Relaxed structures: BaIrPb

Hydrostatic pressure was applied to BaIrPb. The atoms and the lattice relaxed at each pressure.

BaIrPb (P4/nmm), unstable to distortion according to a learned potential, relaxed in optB86b-vdW (VASP):
{"group": "P4/nmm", "origin": 2, "cell": {"a": 4.655, "c": 7.958}, "sites": [["Ba", "2c", 0.25, 0.25, 0.6923], ["Ir", "2a", 0.25, 0.75, 0], ["Pb", "2c", 0.25, 0.25, 0.1926]]}

BaIrPb (P4/nmm), unstable to distortion according to a learned potential, relaxed in r2SCAN+SOC (VASP):
{"group": "P4/nmm", "origin": 2, "cell": {"a": 4.662, "c": 8.183}, "sites": [["Ba", "2c", 0.25, 0.25, 0.6971], ["Ir", "2a", 0.25, 0.75, 0], ["Pb", "2c", 0.25, 0.25, 0.1837]]}

BaIrPb (P4/nmm), unstable to distortion according to a learned potential, relaxed in OFR2 (VASP):
{"group": "P4/nmm", "origin": 2, "cell": {"a": 4.625, "c": 8.035}, "sites": [["Ba", "2c", 0.25, 0.25, 0.6945], ["Ir", "2a", 0.25, 0.75, 0], ["Pb", "2c", 0.25, 0.25, 0.1876]]}

BaIrPb (P4/nmm), unstable to distortion according to a learned potential, relaxed in LDA (SIESTA):
{"group": "P4/nmm", "origin": 2, "cell": {"a": 4.589, "c": 7.823}, "sites": [["Ba", "2c", 0.25, 0.25, 0.6902], ["Ir", "2a", 0.25, 0.75, 0], ["Pb", "2c", 0.25, 0.25, 0.1953]]}

BaIrPb (P4/nmm), at 2 GPa, relaxed in r2SCAN (VASP):
{"group": "P4/nmm", "origin": 2, "cell": {"a": 4.626, "c": 7.905}, "sites": [["Ba", "2c", 0.25, 0.25, 0.6887], ["Ir", "2a", 0.25, 0.75, 0], ["Pb", "2c", 0.25, 0.25, 0.1915]]}

BaIrPb (P4/nmm), at 2 GPa, relaxed in PBEsol (GPAW):
{"group": "P4/nmm", "origin": 2, "cell": {"a": 4.554, "c": 7.834}, "sites": [["Ba", "2c", 0.25, 0.25, 0.6824], ["Ir", "2a", 0.25, 0.75, 0], ["Pb", "2c", 0.25, 0.25, 0.1935]]}

BaIrPb (P4/nmm), at 2 GPa, relaxed in optB86b-vdW (VASP):
{"group": "P4/nmm", "origin": 2, "cell": {"a": 4.609, "c": 7.771}, "sites": [["Ba", "2c", 0.25, 0.25, 0.6856], ["Ir", "2a", 0.25, 0.75, 0], ["Pb", "2c", 0.25, 0.25, 0.1977]]}

BaIrPb (P4/nmm), at 4 GPa, relaxed in r2SCAN (VASP):
{"group": "P4/nmm", "origin": 2, "cell": {"a": 4.584, "c": 7.762}, "sites": [["Ba", "2c", 0.25, 0.25, 0.6834], ["Ir", "2a", 0.25, 0.75, 0], ["Pb", "2c", 0.25, 0.25, 0.1956]]}

BaIrPb (P4/nmm), at 4 GPa, relaxed in PBEsol (GPAW):
{"group": "P4/nmm", "origin": 2, "cell": {"a": 4.513, "c": 7.71}, "sites": [["Ba", "2c", 0.25, 0.25, 0.6775], ["Ir", "2a", 0.25, 0.75, 0], ["Pb", "2c", 0.25, 0.25, 0.1974]]}

BaIrPb (P4/nmm), at 4 GPa, relaxed in optB86b-vdW (VASP):
{"group": "P4/nmm", "origin": 2, "cell": {"a": 4.563, "c": 7.661}, "sites": [["Ba", "2c", 0.25, 0.25, 0.6808], ["Ir", "2a", 0.25, 0.75, 0], ["Pb", "2c", 0.25, 0.25, 0.2012]]}

BaIrPb (P4/nmm), at 6 GPa, relaxed in r2SCAN (VASP):
{"group": "P4/nmm", "origin": 2, "cell": {"a": 4.546, "c": 7.662}, "sites": [["Ba", "2c", 0.25, 0.25, 0.6794], ["Ir", "2a", 0.25, 0.75, 0], ["Pb", "2c", 0.25, 0.25, 0.1986]]}

BaIrPb (P4/nmm), at 6 GPa, relaxed in PBEsol (GPAW):
{"group": "P4/nmm", "origin": 2, "cell": {"a": 4.477, "c": 7.624}, "sites": [["Ba", "2c", 0.25, 0.25, 0.6741], ["Ir", "2a", 0.25, 0.75, 0], ["Pb", "2c", 0.25, 0.25, 0.2002]]}

BaIrPb (P4/nmm), at 6 GPa, relaxed in optB86b-vdW (VASP):
{"group": "P4/nmm", "origin": 2, "cell": {"a": 4.523, "c": 7.585}, "sites": [["Ba", "2c", 0.25, 0.25, 0.6774], ["Ir", "2a", 0.25, 0.75, 0], ["Pb", "2c", 0.25, 0.25, 0.2038]]}

BaIrPb (P4/nmm), at 8 GPa, relaxed in r2SCAN (VASP):
{"group": "P4/nmm", "origin": 2, "cell": {"a": 4.511, "c": 7.584}, "sites": [["Ba", "2c", 0.25, 0.25, 0.6763], ["Ir", "2a", 0.25, 0.75, 0], ["Pb", "2c", 0.25, 0.25, 0.201]]}

BaIrPb (P4/nmm), at 8 GPa, relaxed in PBEsol (GPAW):
{"group": "P4/nmm", "origin": 2, "cell": {"a": 4.444, "c": 7.556}, "sites": [["Ba", "2c", 0.25, 0.25, 0.6715], ["Ir", "2a", 0.25, 0.75, 0], ["Pb", "2c", 0.25, 0.25, 0.2025]]}

BaIrPb (P4/nmm), at 8 GPa, relaxed in optB86b-vdW (VASP):
{"group": "P4/nmm", "origin": 2, "cell": {"a": 4.487, "c": 7.522}, "sites": [["Ba", "2c", 0.25, 0.25, 0.6747], ["Ir", "2a", 0.25, 0.75, 0], ["Pb", "2c", 0.25, 0.25, 0.206]]}

BaIrPb (P4/nmm), at 8 GPa, relaxed in r2SCAN+SOC (VASP):
{"group": "P4/nmm", "origin": 2, "cell": {"a": 4.501, "c": 7.595}, "sites": [["Ba", "2c", 0.25, 0.25, 0.6762], ["Ir", "2a", 0.25, 0.75, 0], ["Pb", "2c", 0.25, 0.25, 0.2005]]}

BaIrPb (P4/nmm), at 8 GPa, relaxed in OFR2 (VASP):
{"group": "P4/nmm", "origin": 2, "cell": {"a": 4.469, "c": 7.513}, "sites": [["Ba", "2c", 0.25, 0.25, 0.6751], ["Ir", "2a", 0.25, 0.75, 0], ["Pb", "2c", 0.25, 0.25, 0.2033]]}

BaIrPb (P4/nmm), at 8 GPa, relaxed in LDA (SIESTA):
{"group": "P4/nmm", "origin": 2, "cell": {"a": 4.442, "c": 7.454}, "sites": [["Ba", "2c", 0.25, 0.25, 0.6749], ["Ir", "2a", 0.25, 0.75, 0], ["Pb", "2c", 0.25, 0.25, 0.2076]]}
